Relaxed structures: LaPd2O4

One point defect at a time was put into LaPd2O4: La-on-Pd antisite; La vacancy. The perfect cell has 28 atoms. Its lattice was held, and the atoms relaxed.

LaPd2O4 (I41/a), relaxed in r2SCAN:
{"group": "I4_1/a", "origin": 2, "cell": {"a": 5.932, "c": 10.311}, "sites": [["La", "4a", 0, 0.25, 0.125], ["O", "16f", 0.1493, 0.0436, 0.3265], ["Pd", "8d", 0, 0, 0.5]]}

LaPd2O4 (I41/a), relaxed in PBEsol:
{"group": "I4_1/a", "origin": 2, "cell": {"a": 5.886, "c": 10.251}, "sites": [["La", "4a", 0, 0.25, 0.125], ["O", "16f", 0.1496, 0.0441, 0.3265], ["Pd", "8d", 0, 0, 0.5]]}

A neutral La-on-Pd antisite in LaPd2O4 (I41/a), 28-atom cell, relaxed in r2SCAN:
28
Lattice="-2.9659 2.9659 5.1554 2.9659 -2.9659 5.1554 5.9318 5.9318 0" pbc="T T T"
Pd 2.966 4.449 1.289
O 1.335 0.638 1.981
O 4.661 5.153 2.08
La 0.157 2.904 2.572
La 5.792 2.984 2.554
O 3.896 1.649 3.088
O 2.144 4.22 3.081
O 7.768 4.06 3.288
Pd 1.483 0 3.867
Pd 1.483 5.932 3.867
Pd 4.309 6.006 3.859
O 1.13 1.872 4.446
O 5.002 4.283 4.645
O 6.754 1.712 4.652
O -0.832 4.093 4.665
La 3.106 2.948 5.179
La 8.741 3.027 5.161
O 1.745 5.014 5.625
O 3.86 6.831 5.63
O 4.236 0.779 5.653
O 1.631 -0.638 5.752
La 0 1.483 6.444
Pd 0.051 4.433 6.433
Pd 5.881 4.465 6.456
O 2.072 2.067 7.259
O 4.187 3.884 7.263
O 6.764 4.805 8.223
Pd 1.623 2.892 9.029

A neutral La-on-Pd antisite in LaPd2O4 (I41/a), 28-atom cell, relaxed in PBEsol:
28
Lattice="-2.9428 2.9428 5.1255 2.9428 -2.9428 5.1255 5.8856 5.8856 0" pbc="T T T"
Pd 2.943 4.414 1.281
O 1.321 0.631 1.968
O 4.632 5.117 2.067
La 5.739 2.963 2.533
La 0.16 2.879 2.56
O 3.861 1.631 3.069
O 2.132 4.184 3.064
O 7.693 4.022 3.266
Pd 1.471 0 3.844
Pd 1.471 5.886 3.844
Pd 4.293 5.969 3.839
O 1.136 1.864 4.422
O 6.697 1.701 4.624
O -0.83 4.051 4.639
O 4.967 4.255 4.619
La 8.668 3.007 5.128
La 3.089 2.923 5.155
O 4.196 0.769 5.622
O 1.737 4.97 5.591
O 3.822 6.78 5.6
O 1.621 -0.631 5.721
La 0 1.471 6.407
Pd 0.052 4.394 6.394
Pd 5.833 4.434 6.419
O 2.063 2.048 7.213
O 4.148 3.858 7.223
O 6.715 4.777 8.175
Pd 1.592 2.859 8.975

A neutral La vacancy in LaPd2O4 (I41/a), 28-atom cell, relaxed in r2SCAN:
{"group": "C2", "cell": {"a": 8.389, "b": 10.311, "c": 8.389, "beta": 90.0}, "sites": [["La", "2b", 0, 0.0001, 0.5], ["La", "4c", 0.2349, 0.7475, 0.7637], ["O", "4c", 0.0162, 0.2925, 0.7994], ["O", "4c", 0.045, 0.7967, 0.3247], ["O", "4c", 0.068, 0.5463, 0.6964], ["O", "4c", 0.0845, 0.0505, 0.2289], ["O", "4c", 0.1763, 0.1991, 0.5267], ["O", "4c", 0.1926, 0.9562, 0.929], ["O", "4c", 0.203, 0.7135, 0.0396], ["O", "4c", 0.2276, 0.4464, 0.4224], ["Pd", "4c", 0.1099, 0.1278, 0.8705], ["Pd", "4c", 0.1179, 0.372, 0.6141], ["Pd", "4c", 0.1341, 0.6201, 0.3712], ["Pd", "4c", 0.1467, 0.8814, 0.1358]]}

A neutral La vacancy in LaPd2O4 (I41/a), 28-atom cell, relaxed in PBEsol:
{"group": "C2", "cell": {"a": 8.323, "b": 10.251, "c": 8.323, "beta": 90.0}, "sites": [["La", "2b", 0, 0.0016, 0.5], ["La", "4c", 0.2391, 0.7484, 0.7645], ["O", "4c", 0.021, 0.2905, 0.8011], ["O", "4c", 0.0377, 0.7979, 0.325], ["O", "4c", 0.0704, 0.5457, 0.7033], ["O", "4c", 0.0798, 0.0494, 0.227], ["O", "4c", 0.1802, 0.2006, 0.5239], ["O", "4c", 0.1959, 0.7115, 0.0393], ["O", "4c", 0.2011, 0.9555, 0.9293], ["O", "4c", 0.2255, 0.4492, 0.4238], ["Pd", "4c", 0.1167, 0.1262, 0.8697], ["Pd", "4c", 0.1206, 0.3726, 0.6164], ["Pd", "4c", 0.1272, 0.6219, 0.3755], ["Pd", "4c", 0.1394, 0.8798, 0.1331]]}
